Relaxed structures: NbWS2Se2

The amount of N in NbWS2Se2 was varied, by putting it in place of one Se atom in cells of 24 and 12 atoms. In each cell the atoms and the lattice relaxed.

N substituting for Se in NbWS2Se2 (P-6m2), 12.5% N, relaxed in PBE+D3(BJ) (VASP):
{"group": "P3m1", "cell": {"a": 6.501, "c": 12.516}, "sites": [["N", "1b", "1/3", "2/3", 0.4232], ["Nb", "1a", 0, 0, 0.4972], ["Nb", "3d", 0.0145, 0.5073, 0.4927], ["S", "1a", 0, 0, 0.1217], ["S", "1a", 0, 0, 0.8754], ["S", "3d", 0.0007, 0.5003, 0.1219], ["S", "3d", 0.5004, 0.0007, 0.8757], ["Se", "1b", "1/3", "2/3", 0.6476], ["Se", "3d", 0.3325, 0.1663, 0.3556], ["Se", "3d", 0.3366, 0.1683, 0.6341], ["W", "1b", "1/3", "2/3", 0.9985], ["W", "3d", 0.3334, 0.1667, 0.9989]]}

N substituting for Se in NbWS2Se2 (P-6m2), 25% N, relaxed in PBE+D3(BJ) (VASP):
12
Lattice="3.2337 0 0 -1.6169 2.8005 0 0 0 23.9531" pbc="T T T"
W 0 0 0.326
S 0 1.867 1.87
N 0 0 4.559
Nb 0 1.867 5.391
Se 0 0 7.271
S 0 1.867 10.268
W 0 0 11.817
S 0 1.867 13.362
Se 0 0 16.293
Nb 0 1.867 18.049
Se 0 0 19.804
S 0 1.867 22.733
